Relaxed structures from a DFT study of Sb on Al's site in Y3Al5O12 (Ia-3d)

They can include metastable forms and reference structures, such as a clean host or a free molecule. Learned potentials proposed many of the starting structures, and made any amorphous part.

A periodic cell (Al39O96SbY24), relaxed in r2SCAN:
160
Lattice="0 0 -12.0104 0 12.0104 0 12.0104 0 0" pbc="T T T"
Y 3.094 1.531 -11.952
Y 9.014 4.513 -12.006
Al 3.109 10.493 -11.996
O 11.219 9.976 -11.653
O 5.411 1.801 -11.633
O 6.604 4.227 -11.639
O 0.643 7.749 -11.65
O 7.749 0.362 -11.37
O 4.22 5.647 -11.414
O 10.23 6.401 -11.396
O 2.041 11.653 -11.217
O 9.596 2.607 -10.814
O 2.461 3.411 -10.75
O 8.397 8.641 -10.796
O 3.658 9.334 -10.793
Al 6.012 3.022 -10.5
Y 0.06 3.092 -10.481
Al 11.995 8.905 -10.494
Y 6.004 8.989 -10.506
O 0.379 5.41 -10.212
O 6.377 6.612 -10.222
O 5.611 11.396 -10.231
O 11.652 0.79 -9.981
O 3.412 1.264 -9.552
O 8.642 4.787 -9.619
O 2.635 7.224 -9.61
O 9.404 10.813 -9.599
O 7.223 2.402 -9.378
O 4.815 3.64 -9.361
O 1.198 9.598 -9.406
O 10.792 8.356 -9.335
Al 4.507 -0.001 -9
Al 3.037 3.038 -8.975
Al 9.009 2.998 -9.012
Al 1.512 6.013 -8.991
Y 4.509 6.017 -8.999
Al 7.508 6 -9.01
Y 10.504 6.008 -8.989
Al 3 9.01 -9.015
Al 9.013 9.011 -9.011
Y 7.499 12.004 -9.015
Al 10.493 0.016 -8.908
Y 1.532 0.061 -8.922
O 1.262 2.46 -8.603
O 10.794 3.615 -8.642
O 4.793 8.403 -8.632
O 7.225 9.618 -8.643
O 9.335 1.219 -8.358
O 2.651 4.815 -8.374
O 8.631 7.218 -8.403
O 3.37 10.796 -8.399
O 5.646 0.6 -7.792
O 6.38 5.404 -7.791
O 0.374 6.605 -7.786
O 11.65 11.37 -7.751
Al -0.001 3.013 -7.506
Y 6.015 3.014 -7.502
Y 0.007 9.013 -7.501
Al 6.011 9.009 -7.509
O 3.638 2.652 -7.197
O 8.401 3.381 -7.219
O 2.393 8.643 -7.226
O 9.609 9.378 -7.225
O 1.8 0.379 -6.604
O 10.221 5.635 -6.612
O 4.222 6.38 -6.609
O 7.785 11.638 -6.605
O 11.395 1.783 -6.401
O 0.599 4.221 -6.366
O 6.608 7.79 -6.381
O 5.4 10.222 -6.378
Al 0.001 0.002 -6.008
Al 6.005 0.001 -6.007
Al 3.02 1.513 -6
Y 8.99 1.51 -6.006
Y 3.012 4.51 -5.995
Al 9.008 4.504 -6.001
Al 0 6.006 -6.006
Al 6.005 6.006 -6.007
Al 3.003 7.509 -6.013
Y 8.998 7.502 -6.016
Y 3.023 10.505 -6.006
Al 8.99 10.499 -6.013
O 6.612 1.791 -5.636
O 5.403 4.222 -5.632
O 11.412 7.791 -5.647
O 0.615 10.231 -5.612
O 4.226 0.375 -5.408
O 7.789 5.631 -5.405
O 1.79 6.378 -5.401
O 10.211 11.632 -5.413
O 2.401 2.635 -4.789
O 9.618 3.371 -4.787
O 3.609 8.631 -4.794
O 8.372 9.361 -4.816
Al 5.999 3.003 -4.505
Y 12.004 2.998 -4.513
Al 0.001 8.999 -4.508
Y 5.994 9 -4.51
O 0.362 0.645 -4.266
O 11.637 5.407 -4.227
O 5.632 6.609 -4.223
O 6.364 11.413 -4.222
O 2.678 10.793 -3.659
O 8.641 1.217 -3.615
O 3.38 4.794 -3.61
O 9.359 7.197 -3.639
O 4.785 2.395 -3.371
O 7.218 3.609 -3.382
O 1.216 8.399 -3.372
O 10.747 9.551 -3.412
Al 1.518 11.995 -3.111
Y 10.479 11.952 -3.094
Y 4.511 0.009 -2.998
Al 7.504 0.002 -3.014
Al 2.997 3.001 -3.003
Al 9.011 3.003 -2.998
Y 1.506 6.006 -3.025
Al 4.503 6.013 -3.004
Y 7.501 5.995 -3.015
Al 10.499 6 -3.022
Al 3.002 9.015 -3.001
Al 8.973 8.975 -3.038
O 1.218 3.657 -2.679
O 7.196 8.374 -2.652
O 10.813 2.416 -2.607
O 4.788 9.61 -2.635
O 8.601 10.75 -2.46
O 2.604 1.198 -2.415
O 9.376 4.789 -2.403
O 3.369 7.226 -2.395
O 0.357 11.215 -2.045
O 6.4 0.617 -1.784
O 5.634 5.4 -1.792
O 11.632 6.603 -1.802
Y 6.005 3.022 -1.51
Al 0.016 3.108 -1.519
Y 11.95 8.92 -1.532
Al 5.999 8.992 -1.513
O 9.551 8.602 -1.263
O 8.355 2.677 -1.219
O 3.613 3.371 -1.218
O 2.414 9.406 -1.199
O 9.977 0.359 -0.79
O 1.781 5.612 -0.617
O 7.79 6.366 -0.6
O 4.265 11.649 -0.645
O 0.793 2.04 -0.359
O 11.367 4.265 -0.363
O 5.407 7.785 -0.376
O 6.602 10.211 -0.38
Y 8.921 10.481 -0.062
Sb 0.004 0.001 -0.005
Al 6.006 0.001 -0.003
Al 8.905 1.519 -0.016
Al 3.012 4.508 -0.003
Al 0 6.007 -0.001
Al 6.005 6.006 -0.002
Y 2.998 7.502 -0.008
Al 8.998 7.504 0

A periodic cell (Al39O96SbY24, charge +1, atomic moments summing to 0.9 μB), relaxed in r2SCAN:
160
Lattice="0 0 -12.0104 0 12.0104 0 12.0104 0 0" pbc="T T T"
Sb 12.008 0.001 -12.009
Y 3.108 1.538 -11.971
Al 8.924 1.525 -12.003
Y 9.004 4.515 -12.006
O 5.409 1.798 -11.637
O 6.611 4.223 -11.64
O 0.625 7.762 -11.648
O 11.31 10.074 -11.647
O 7.761 0.362 -11.386
O 4.22 5.641 -11.405
O 10.228 6.387 -11.4
O 1.935 11.648 -11.311
O 9.617 2.617 -10.804
O 2.424 3.393 -10.772
O 8.399 8.637 -10.799
O 3.635 9.355 -10.794
Al 6.013 3.019 -10.502
Y 0.039 3.11 -10.472
Al 0.006 8.925 -10.486
Y 5.999 8.987 -10.5
O 0.373 5.41 -10.212
O 6.375 6.611 -10.222
O 5.623 11.399 -10.228
O 11.647 0.701 -10.072
O 3.393 1.238 -9.586
O 8.643 4.788 -9.617
O 2.63 7.226 -9.612
O 9.394 10.804 -9.617
O 7.226 2.399 -9.381
O 4.802 3.622 -9.369
O 10.793 8.375 -9.354
O 1.206 9.617 -9.394
Al 4.512 0.001 -9.003
Al 3.024 3.024 -8.986
Al 9.007 3.003 -9.007
Al 1.509 6.013 -8.992
Y 4.508 6.012 -8.998
Al 7.506 6 -9.008
Y 10.5 6.011 -8.986
Al 3.003 9.008 -9.008
Al 9.008 9.008 -9.007
Y 7.495 12.005 -9.004
Y 1.538 0.039 -8.901
Al 10.485 12.004 -8.924
O 1.238 2.424 -8.617
O 10.799 3.611 -8.637
O 4.79 8.405 -8.632
O 7.223 9.617 -8.643
O 9.354 1.217 -8.374
O 2.641 4.802 -8.388
O 8.633 7.22 -8.404
O 3.373 10.799 -8.399
O 5.641 0.605 -7.791
O 6.377 5.4 -7.791
O 0.37 6.611 -7.787
O 11.648 11.385 -7.762
Al 0.001 3.007 -7.498
Y 6.012 3.012 -7.502
Y 0.005 9.004 -7.495
Al 6.011 9.008 -7.506
O 3.622 2.641 -7.209
O 8.404 3.378 -7.22
O 2.393 8.643 -7.223
O 9.612 9.381 -7.226
O 1.798 0.373 -6.6
O 10.222 5.635 -6.61
O 4.219 6.378 -6.61
O 7.787 11.64 -6.611
O 11.4 1.782 -6.387
O 0.605 4.22 -6.369
O 6.611 7.791 -6.378
O 5.4 10.222 -6.375
Al 0 0 -6.005
Al 6.005 0 -6.005
Al 3.018 1.509 -5.997
Y 8.986 1.511 -6.011
Y 3.013 4.508 -5.999
Al 9.008 4.504 -6
Al 0 6.005 -6.005
Al 6.005 6.005 -6.005
Al 3.002 7.506 -6.011
Y 8.998 7.502 -6.012
Y 3.023 10.5 -5.999
Al 8.992 10.502 -6.013
O 6.61 1.788 -5.635
O 5.4 4.219 -5.633
O 11.405 7.791 -5.641
O 0.61 10.228 -5.623
O 4.223 0.371 -5.399
O 7.791 5.632 -5.4
O 1.788 6.375 -5.4
O 10.212 11.637 -5.41
O 2.398 2.63 -4.784
O 9.617 3.367 -4.787
O 3.606 8.632 -4.79
O 8.388 9.369 -4.802
Al 6 3.002 -4.504
Y 12.005 3.006 -4.515
Al -0.001 9.003 -4.512
Y 5.998 8.998 -4.508
O 0.362 0.625 -4.248
O 11.64 5.399 -4.223
O 5.633 6.61 -4.219
O 6.369 11.405 -4.219
O 8.637 1.211 -3.611
O 3.378 4.79 -3.606
O 9.369 7.208 -3.622
O 2.655 10.794 -3.635
O 4.787 2.394 -3.367
O 7.22 3.606 -3.378
O 1.211 8.399 -3.373
O 10.772 9.586 -3.393
Al 1.524 0.007 -3.084
Y 10.472 11.971 -3.109
Y 4.515 0.005 -3.006
Al 7.498 -0.001 -3.007
Al 3.002 3.003 -3.003
Al 9.007 3.003 -3.002
Y 1.51 5.999 -3.024
Al 4.504 6.011 -3.002
Y 7.502 5.998 -3.013
Al 10.501 5.997 -3.019
Al 3.002 9.008 -3.003
Al 8.986 8.986 -3.024
O 1.217 3.635 -2.656
O 10.803 2.394 -2.616
O 7.208 8.388 -2.641
O 4.784 9.612 -2.63
O 2.616 1.206 -2.393
O 9.38 4.785 -2.399
O 3.367 7.223 -2.393
O 8.617 10.773 -2.424
O 0.362 11.312 -1.935
O 6.387 0.611 -1.782
O 5.635 5.4 -1.789
O 11.637 6.601 -1.798
Y 6.011 3.024 -1.51
Al 12.003 3.085 -1.524
Y 11.971 8.902 -1.538
Al 5.997 8.992 -1.509
O 8.374 2.656 -1.217
O 3.611 3.374 -1.212
O 9.586 8.617 -1.238
O 2.393 9.394 -1.207
O 10.073 0.363 -0.699
O 1.782 5.623 -0.61
O 7.79 6.369 -0.605
O 4.248 11.648 -0.624
O 0.699 1.936 -0.362
O 11.385 4.248 -0.362
O 5.399 7.787 -0.371
O 6.6 10.212 -0.374
Al 6.005 0 0
Al 3.008 4.512 0.001
Al 0 6.005 0
Al 6.005 6.005 0
Y 3.006 7.495 -0.005
Al 9.002 7.498 -0.001
Al 3.084 10.486 -0.007
Y 8.901 10.472 -0.04

A periodic cell (Al19O48SbY12, charge +2), relaxed in HSE06:
80
Lattice="6.0052 6.0052 -6.0052 6.0052 6.0052 6.0052 6.0052 -6.0052 -6.0052" pbc="T T T"
O 11.654 0.598 -10.179
Al 10.484 -0.025 -8.955
O 13.223 2.396 -8.637
O 9.371 1.212 -8.399
Al 12.002 2.989 -7.501
O 8.385 3.378 -7.223
O 7.789 -0.363 -6.618
O 6.604 -4.172 -6.365
O 11.401 1.783 -6.37
O 12.611 4.207 -6.372
Al 8.996 -1.493 -6.017
Al 6.007 0 -6.007
Y 8.999 1.501 -6.023
Al 9.064 4.477 -6.032
Y 14.892 4.463 -6.032
O 6.607 1.779 -5.648
O 10.213 -0.365 -5.408
O 7.839 5.647 -5.409
O 13.79 6.365 -5.407
O 8.403 -2.629 -4.796
O 14.402 2.628 -4.795
O 9.62 3.364 -4.796
Y 6.031 -2.88 -4.465
Al 6.031 2.948 -4.479
Y 11.997 2.993 -4.505
O 6.372 -0.598 -4.208
O 12.371 0.601 -4.228
O 11.648 5.395 -4.225
O 8.634 1.212 -3.617
O 15.39 4.789 -3.628
O 9.382 7.217 -3.611
O 4.795 2.392 -3.366
O 7.223 3.627 -3.38
O 13.223 8.395 -3.38
Y 10.469 -0.025 -3.126
Al 3.004 -3.002 -3.004
Y 4.504 0.016 -2.995
Al 7.5 0.01 -2.991
Al 3.004 3.003 -3.004
Al 9.009 3.003 -3.004
Al 10.518 5.996 -3.018
Y 13.513 5.99 -3.014
Y 7.551 6.03 -2.882
O 4.795 -2.39 -2.629
O 10.795 2.378 -2.629
O 13.223 3.614 -2.643
O 8.636 -1.211 -2.397
O 2.628 1.217 -2.38
O 9.384 4.794 -2.391
O 6.37 0.611 -1.784
O 5.648 5.405 -1.78
O 11.646 6.604 -1.8
Y 6.023 3.013 -1.504
Al 11.987 3.058 -1.53
Y 11.987 8.886 -1.545
O 8.399 2.642 -1.213
O 3.616 3.378 -1.213
O 9.616 8.635 -1.213
O 4.228 -0.359 -0.602
O 10.179 0.358 -0.599
O 7.805 6.371 -0.601
O 11.411 4.227 -0.361
Sb 0.002 0 -0.002
Al 6.007 0 -0.002
Y 3.126 1.542 0.023
Al 8.954 1.529 0.023
Y 9.02 4.505 0.014
Al 6.007 6.005 -0.002
Al 9.023 7.5 0.008
O 5.407 1.8 0.363
O 6.617 4.223 0.362
O 11.414 10.178 0.356
O 10.23 6.369 0.609
O 9.633 2.627 1.215
Al 6.017 3.016 1.492
O 8.647 4.794 2.39
O 4.795 3.61 2.628
Al 7.535 6.03 2.946
Al 3.004 3.003 3.001
O 6.364 5.407 4.171

A periodic cell (Al19O48SbY12, charge +1, net moment 1 μB), relaxed in HSE06:
80
Lattice="6.0052 6.0052 -6.0052 6.0052 6.0052 6.0052 6.0052 -6.0052 -6.0052" pbc="T T T"
O 11.651 0.693 -10.083
Al 10.49 -0.001 -8.927
O 13.234 2.411 -8.633
O 9.349 1.215 -8.374
Al 12.006 2.992 -7.509
O 8.405 3.391 -7.209
O 7.786 -0.38 -6.614
O 6.7 -4.076 -6.37
O 11.404 1.781 -6.386
O 12.608 4.205 -6.371
Al 8.999 -1.502 -6.013
Al 6.006 0 -6.007
Y 8.991 1.499 -6.018
Al 9.092 4.482 -6.008
Y 14.915 4.471 -6.04
O 6.63 1.762 -5.648
O 10.212 -0.364 -5.41
O 13.773 6.364 -5.383
O 7.936 5.643 -5.314
O 8.417 -2.625 -4.784
O 14.409 2.634 -4.794
O 9.646 3.34 -4.792
Y 6.04 -2.903 -4.475
Al 6.007 2.921 -4.483
Y 12.003 2.987 -4.504
O 6.37 -0.595 -4.206
O 12.371 0.625 -4.245
O 11.63 5.399 -4.228
O 8.641 1.213 -3.612
O 15.404 4.803 -3.609
O 9.386 7.229 -3.597
O 7.209 3.607 -3.393
O 13.225 8.401 -3.374
O 4.792 2.366 -3.342
Y 10.478 -0.034 -3.104
Al 3.004 -3.003 -3.005
Y 4.503 0.011 -2.988
Al 7.509 0.006 -2.994
Al 3.004 3.003 -3.004
Al 9.01 3.003 -3.004
Al 10.509 6 -3.015
Y 13.511 5.995 -3.02
Y 7.543 6.039 -2.904
O 13.227 3.64 -2.665
O 4.794 -2.396 -2.636
O 10.809 2.397 -2.616
O 8.632 -1.223 -2.412
O 2.615 1.204 -2.399
O 9.378 4.792 -2.397
O 6.387 0.606 -1.782
O 5.648 5.382 -1.763
O 11.647 6.601 -1.802
Y 6.017 3.02 -1.502
Al 12.011 3.085 -1.525
Y 11.979 8.907 -1.538
O 8.372 2.664 -1.217
O 3.61 3.372 -1.214
O 9.601 8.631 -1.225
O 10.083 0.362 -0.694
O 4.245 -0.359 -0.626
O 7.807 6.371 -0.598
O 11.388 4.244 -0.36
Sb 0.002 0 -0.003
Al 6.006 0 -0.001
Y 3.104 1.535 0.032
Al 8.927 1.524 -0.001
Y 9.026 4.506 0.008
Al 6.007 6.006 -0.001
Al 9.02 7.508 0.004
O 5.41 1.801 0.362
O 6.615 4.225 0.379
O 11.319 10.081 0.36
O 10.232 6.387 0.606
O 9.614 2.614 1.201
Al 6.012 3.013 1.501
O 8.67 4.79 2.364
O 4.783 3.596 2.624
Al 7.53 6.007 2.919
Al 3.004 3.003 3.001
O 6.369 5.312 4.074

A periodic cell (Al19O48SbY12), relaxed in HSE06:
80
Lattice="6.0052 6.0052 -6.0052 6.0052 6.0052 6.0052 6.0052 -6.0052 -6.0052" pbc="T T T"
O 11.65 0.782 -9.983
Al 10.492 0.017 -8.907
O 13.247 2.429 -8.623
O 9.328 1.217 -8.356
Al 12.004 2.994 -7.514
O 8.419 3.401 -7.199
O 7.781 -0.394 -6.616
O 6.791 -3.97 -6.368
O 11.402 1.775 -6.402
O 12.601 4.203 -6.37
Y 14.932 4.48 -6.054
Al 8.999 -1.509 -6.015
Al 6.006 0.001 -6.007
Y 8.987 1.499 -6.014
Al 9.114 4.486 -5.989
O 6.65 1.751 -5.649
O 10.21 -0.364 -5.418
O 13.762 6.364 -5.363
O 8.041 5.643 -5.221
O 8.436 -2.615 -4.77
O 14.408 2.638 -4.791
O 9.664 3.321 -4.79
Y 6.054 -2.92 -4.48
Al 5.989 2.898 -4.487
Y 12.004 2.978 -4.511
O 12.371 0.644 -4.257
O 6.372 -0.588 -4.205
O 11.617 5.398 -4.233
O 8.646 1.215 -3.611
O 15.412 4.813 -3.595
O 9.395 7.242 -3.577
O 7.199 3.592 -3.402
O 13.227 8.402 -3.368
O 4.79 2.348 -3.322
Y 10.487 -0.049 -3.086
Al 3.004 -3.002 -3.004
Y 4.51 0.007 -2.98
Al 7.515 0.008 -2.994
Al 3.004 3.002 -3.004
Al 9.009 3.002 -3.004
Al 10.503 5.998 -3.015
Y 13.511 5.999 -3.028
Y 7.531 6.053 -2.924
O 13.228 3.658 -2.687
O 4.791 -2.396 -2.639
O 10.82 2.412 -2.606
O 8.623 -1.236 -2.43
O 2.605 1.192 -2.414
O 9.374 4.79 -2.398
O 6.403 0.609 -1.776
O 5.647 5.362 -1.752
O 11.647 6.593 -1.804
Y 6.014 3.027 -1.501
Al 12.029 3.108 -1.521
Y 11.964 8.928 -1.527
O 8.356 2.684 -1.219
O 3.609 3.367 -1.217
O 9.582 8.622 -1.238
O 9.98 0.362 -0.783
O 4.257 -0.358 -0.645
O 7.809 6.37 -0.591
O 11.367 4.256 -0.36
Sb 0.002 0.001 -0.002
Al 6.007 0 -0.002
Y 3.086 1.525 0.048
Al 8.905 1.52 -0.018
Y 9.031 4.507 0.005
Al 6.007 6.006 -0.002
Al 9.019 7.515 0.006
O 5.418 1.803 0.362
O 6.615 4.23 0.393
O 11.227 9.978 0.361
O 10.237 6.401 0.606
O 9.599 2.605 1.191
Al 6.014 3.013 1.508
O 8.692 4.789 2.347
O 4.769 3.576 2.614
Al 7.526 5.988 2.897
Al 3.003 3.003 3.001
O 6.367 5.218 3.967

A periodic cell (Al19O48SbY12, charge +2), relaxed in DD-RSH-CAM:
80
Lattice="6.0052 6.0052 -6.0052 6.0052 6.0052 6.0052 6.0052 -6.0052 -6.0052" pbc="T T T"
O 11.661 0.575 -10.177
Al 10.487 -0.026 -8.957
O 13.222 2.409 -8.639
O 9.369 1.207 -8.415
Al 12.002 2.989 -7.503
O 8.404 3.374 -7.222
O 7.792 -0.362 -6.603
O 6.582 -4.169 -6.357
O 11.416 1.785 -6.37
O 12.599 4.204 -6.371
Al 8.995 -1.496 -6.016
Al 6.007 0 -6.007
Y 9.001 1.501 -6.023
Al 9.063 4.479 -6.033
Y 14.883 4.461 -6.038
O 6.593 1.779 -5.65
O 10.21 -0.364 -5.42
O 7.843 5.656 -5.433
O 13.791 6.363 -5.421
O 8.415 -2.632 -4.797
O 14.416 2.631 -4.799
O 9.604 3.364 -4.8
Y 6.038 -2.872 -4.461
Al 6.033 2.95 -4.482
Y 11.994 2.993 -4.509
O 6.371 -0.587 -4.205
O 12.369 0.586 -4.228
O 11.65 5.409 -4.222
O 8.638 1.208 -3.603
O 15.386 4.791 -3.609
O 9.38 7.215 -3.599
O 4.8 2.408 -3.365
O 7.221 3.608 -3.375
O 13.219 8.409 -3.376
Y 10.467 -0.03 -3.136
Al 3.004 -3.003 -3.004
Y 4.508 0.017 -2.994
Al 7.502 0.009 -2.991
Al 3.004 3.003 -3.005
Al 9.009 3.003 -3.004
Al 10.517 5.996 -3.018
Y 13.512 5.989 -3.014
Y 7.55 6.037 -2.874
O 4.798 -2.403 -2.633
O 10.797 2.398 -2.633
O 13.218 3.597 -2.645
O 8.639 -1.21 -2.41
O 2.632 1.215 -2.4
O 9.38 4.798 -2.406
O 6.369 0.596 -1.787
O 5.649 5.419 -1.781
O 11.647 6.592 -1.803
Y 6.022 3.011 -1.5
Al 11.986 3.056 -1.527
Y 11.981 8.878 -1.545
O 8.414 2.643 -1.208
O 3.602 3.375 -1.211
O 9.603 8.637 -1.212
O 4.228 -0.357 -0.587
O 10.176 0.351 -0.577
O 7.808 6.369 -0.589
O 11.426 4.226 -0.358
Sb 0.001 0 -0.001
Al 6.007 0 -0.002
Y 3.137 1.546 0.029
Al 8.956 1.526 0.024
Y 9.018 4.505 0.015
Al 6.006 6.005 -0.002
Al 9.023 7.501 0.008
O 11.437 10.174 0.349
O 5.42 1.802 0.363
O 6.603 4.22 0.36
O 10.226 6.367 0.595
O 9.615 2.632 1.213
Al 6.016 3.017 1.494
O 8.649 4.799 2.406
O 4.797 3.597 2.631
Al 7.532 6.031 2.947
Al 3.004 3.003 3.001
O 6.357 5.432 4.168

A periodic cell (Al19O48SbY12, charge +1, net moment 1 μB), relaxed in DD-RSH-CAM:
80
Lattice="6.0052 6.0052 -6.0052 6.0052 6.0052 6.0052 6.0052 -6.0052 -6.0052" pbc="T T T"
O 11.651 0.674 -10.082
Al 10.487 0 -8.927
O 13.232 2.426 -8.633
O 9.346 1.213 -8.384
Al 12.005 2.994 -7.507
O 8.423 3.387 -7.208
O 7.788 -0.378 -6.6
O 6.68 -4.075 -6.367
O 11.419 1.782 -6.386
O 12.601 4.202 -6.368
Al 8.999 -1.501 -6.014
Al 6.007 0 -6.007
Y 8.991 1.502 -6.019
Al 9.092 4.481 -6.007
Y 14.912 4.476 -6.045
O 6.616 1.761 -5.648
O 10.209 -0.362 -5.419
O 13.772 6.366 -5.398
O 7.936 5.645 -5.334
O 8.433 -2.627 -4.787
O 14.422 2.639 -4.799
O 9.634 3.34 -4.794
Y 6.044 -2.9 -4.473
Al 6.007 2.92 -4.483
Y 11.997 2.981 -4.508
O 6.369 -0.588 -4.204
O 12.371 0.608 -4.246
O 11.634 5.413 -4.225
O 8.645 1.209 -3.597
O 15.399 4.803 -3.59
O 9.386 7.226 -3.581
O 7.207 3.589 -3.388
O 13.219 8.416 -3.368
O 4.795 2.377 -3.341
Y 10.478 -0.037 -3.107
Al 3.004 -3.002 -3.004
Y 4.506 0.013 -2.984
Al 7.507 0.007 -2.994
Al 3.004 3.002 -3.005
Al 9.009 3.003 -3.004
Al 10.512 5.998 -3.014
Y 13.516 5.992 -3.025
Y 7.538 6.043 -2.903
O 13.223 3.628 -2.669
O 4.798 -2.41 -2.64
O 10.811 2.418 -2.62
O 8.633 -1.22 -2.428
O 2.62 1.201 -2.419
O 9.373 4.798 -2.412
O 6.385 0.593 -1.783
O 5.646 5.396 -1.763
O 11.651 6.593 -1.806
Y 6.02 3.023 -1.504
Al 12.012 3.085 -1.526
Y 11.974 8.907 -1.532
O 8.385 2.667 -1.214
O 3.596 3.366 -1.21
O 9.585 8.631 -1.222
O 10.083 0.362 -0.675
O 4.246 -0.359 -0.61
O 7.81 6.366 -0.591
O 11.404 4.245 -0.361
Sb 0.001 0 -0.001
Al 6.007 0 -0.002
Y 3.106 1.53 0.036
Al 8.927 1.525 -0.001
Y 9.029 4.505 0.012
Al 6.006 6.005 -0.002
Al 9.019 7.505 0.005
O 5.418 1.804 0.359
O 6.6 4.223 0.376
O 11.338 10.08 0.359
O 10.23 6.383 0.591
O 9.595 2.62 1.199
Al 6.014 3.012 1.499
O 8.672 4.793 2.377
O 4.786 3.579 2.625
Al 7.53 6.006 2.919
Al 3.004 3.003 3.001
O 6.366 5.332 4.073

A periodic cell (Al19O48SbY12), relaxed in DD-RSH-CAM:
80
Lattice="6.0052 6.0052 -6.0052 6.0052 6.0052 6.0052 6.0052 -6.0052 -6.0052" pbc="T T T"
O 11.652 0.766 -9.976
Al 10.495 0.024 -8.896
O 13.244 2.443 -8.63
O 9.326 1.218 -8.359
Al 12.008 2.995 -7.516
O 8.444 3.402 -7.193
O 7.786 -0.392 -6.596
O 6.775 -3.965 -6.366
O 11.422 1.781 -6.398
O 12.592 4.199 -6.366
Y 14.927 4.475 -6.058
Al 9.002 -1.509 -6.01
Al 6.006 0 -6.007
Y 8.983 1.501 -6.011
Al 9.124 4.487 -5.982
O 6.639 1.746 -5.651
O 10.207 -0.358 -5.427
O 13.757 6.361 -5.374
O 8.048 5.646 -5.237
O 8.45 -2.62 -4.772
O 14.425 2.64 -4.795
O 9.662 3.319 -4.789
Y 6.059 -2.915 -4.48
Al 5.982 2.888 -4.489
Y 12.009 2.978 -4.5
O 12.369 0.635 -4.263
O 6.364 -0.58 -4.201
O 11.617 5.417 -4.229
O 8.646 1.212 -3.595
O 15.414 4.819 -3.57
O 9.391 7.239 -3.564
O 7.192 3.568 -3.403
O 13.223 8.418 -3.368
O 4.789 2.351 -3.32
Y 10.481 -0.052 -3.094
Y 4.502 0.006 -2.979
Al 7.515 0.004 -2.997
Al 3.003 3.002 -3.004
Al 9.01 3.003 -3.004
Al 10.504 6.002 -3.011
Y 13.51 6 -3.029
Y 7.539 6.057 -2.917
O 13.23 3.655 -2.686
O 4.795 -2.412 -2.643
O 10.825 2.435 -2.603
O 8.627 -1.233 -2.444
O 2.603 1.186 -2.438
O 9.371 4.794 -2.414
O 6.399 0.588 -1.781
O 11.652 6.587 -1.806
O 5.651 5.373 -1.748
Y 6.01 3.028 -1.501
Al 12.036 3.118 -1.519
Y 11.96 8.921 -1.532
O 8.357 2.686 -1.219
O 3.594 3.366 -1.214
O 9.568 8.627 -1.235
O 9.974 0.359 -0.768
O 4.262 -0.356 -0.636
O 7.811 6.365 -0.583
O 11.378 4.261 -0.357
Sb 0.002 0.001 -0.002
Al 6.007 0 -0.002
Al 8.895 1.518 -0.026
Y 9.036 4.505 0.002
Al 6.006 6.006 -0.002
Al 9.017 7.513 0.002
Y 3.093 1.533 0.05
O 5.426 1.805 0.357
O 6.599 4.227 0.39
O 11.244 9.973 0.359
O 10.233 6.398 0.589
O 9.575 2.603 1.185
Al 6.01 3.01 1.505
O 8.693 4.787 2.348
O 4.774 3.562 2.618
Al 7.524 5.981 2.885
Al 3.005 3.003 3.001
Al 9.009 3.003 3
O 6.366 5.234 3.96
